Relaxed structures: Y2Co2Zn

In Y2Co2Zn, one Zn atom in 6 was replaced by Ag or Cd. All runs used one cell of 30 atoms, in which the atoms and the lattice relaxed.

Y2Co2Zn (P4/mbm), relaxed in HSEsol:
{"group": "P4/mbm", "cell": {"a": 6.846, "c": 3.803}, "sites": [["Co", "4h", 0.1099, 0.3901, 0.5], ["Y", "4g", 0.1867, 0.6867, 0], ["Zn", "2b", 0, 0, 0.5]]}

Ag substituting for Zn in Y2Co2Zn (P4/mbm), 1 in 6, relaxed in r2SCAN:
{"group": "P4/m", "cell": {"a": 6.8, "c": 11.913}, "sites": [["Ag", "1a", 0, 0, 0], ["Co", "4j", 0.1292, 0.402, 0], ["Co", "8l", 0.1135, 0.3854, 0.333], ["Y", "4k", 0.183, 0.6831, 0.5], ["Y", "8l", 0.1821, 0.6827, 0.1676], ["Zn", "1c", 0.5, 0.5, 0], ["Zn", "2g", 0, 0, 0.3346], ["Zn", "2h", 0.5, 0.5, 0.3355]]}

Ag substituting for Zn in Y2Co2Zn (P4/mbm), 1 in 6, relaxed in PBEsol:
{"group": "P4/m", "cell": {"a": 6.722, "c": 11.788}, "sites": [["Ag", "1a", 0, 0, 0], ["Co", "4j", 0.1307, 0.3988, 0], ["Co", "8l", 0.1143, 0.381, 0.333], ["Y", "4k", 0.1822, 0.6812, 0.5], ["Y", "8l", 0.1814, 0.6814, 0.1674], ["Zn", "1c", 0.5, 0.5, 0], ["Zn", "2g", 0, 0, 0.3347], ["Zn", "2h", 0.5, 0.5, 0.3352]]}

Ag substituting for Zn in Y2Co2Zn (P4/mbm), 1 in 6, relaxed in HSEsol:
{"group": "P4/m", "cell": {"a": 6.855, "c": 11.41}, "sites": [["Ag", "1a", 0, 0, 0], ["Co", "4j", 0.1132, 0.3938, 0], ["Co", "8l", 0.1083, 0.3883, 0.333], ["Y", "4k", 0.1877, 0.6867, 0.5], ["Y", "8l", 0.1871, 0.6841, 0.168], ["Zn", "1c", 0.5, 0.5, 0], ["Zn", "2g", 0, 0, 0.3363], ["Zn", "2h", 0.5, 0.5, 0.3349]]}

Ag substituting for Zn in Y2Co2Zn (P4/mbm), 1 in 6, relaxed in HSE06:
{"group": "P4/m", "cell": {"a": 6.996, "c": 11.416}, "sites": [["Ag", "1a", 0, 0, 0], ["Co", "4j", 0.1113, 0.3945, 0], ["Co", "8l", 0.107, 0.3899, 0.333], ["Y", "4k", 0.1876, 0.6867, 0.5], ["Y", "8l", 0.1869, 0.6837, 0.1678], ["Zn", "1c", 0.5, 0.5, 0], ["Zn", "2g", 0, 0, 0.3365], ["Zn", "2h", 0.5, 0.5, 0.3349]]}

Cd substituting for Zn in Y2Co2Zn (P4/mbm), 1 in 6, spin-polarized, relaxed in r2SCAN (doubtful: the cells may be in different spin or electronic states, so their differences needn't come from the stated change):
{"group": "P4/m", "cell": {"a": 7.025, "c": 11.76}, "sites": [["Cd", "1a", 0, 0, 0], ["Co", "4j", 0.123, 0.4013, 0], ["Co", "8l", 0.1148, 0.3887, 0.3352], ["Y", "4k", 0.1806, 0.6831, 0.5], ["Y", "8l", 0.1823, 0.6818, 0.1706], ["Zn", "1c", 0.5, 0.5, 0], ["Zn", "2g", 0, 0, 0.3324], ["Zn", "2h", 0.5, 0.5, 0.3362]]}

Cd substituting for Zn in Y2Co2Zn (P4/mbm), 1 in 6, spin-polarized, relaxed in PBEsol:
{"group": "P4/m", "cell": {"a": 6.745, "c": 11.805}, "sites": [["Cd", "1a", 0, 0, 0], ["Co", "4j", 0.1333, 0.403, 0], ["Co", "8l", 0.1189, 0.3857, 0.3341], ["Y", "4k", 0.1805, 0.6829, 0.5], ["Y", "8l", 0.1816, 0.6809, 0.1693], ["Zn", "1c", 0.5, 0.5, 0], ["Zn", "2g", 0, 0, 0.3334], ["Zn", "2h", 0.5, 0.5, 0.3368]]}

Cd substituting for Zn in Y2Co2Zn (P4/mbm), 1 in 6, spin-polarized, relaxed in HSE06 (doubtful: it relaxed to a cell whose proportions differ from the given one's by over 8%):
{"group": "P4/m", "cell": {"a": 7.422, "c": 11.234}, "sites": [["Cd", "1a", 0, 0, 0], ["Co", "4j", 0.1608, 0.3894, 0], ["Co", "8l", 0.1604, 0.3884, 0.3347], ["Y", "4k", 0.1459, 0.6788, 0.5], ["Y", "8l", 0.1489, 0.6755, 0.1684], ["Zn", "1c", 0.5, 0.5, 0], ["Zn", "2g", 0, 0, 0.3314], ["Zn", "2h", 0.5, 0.5, 0.3358]]}
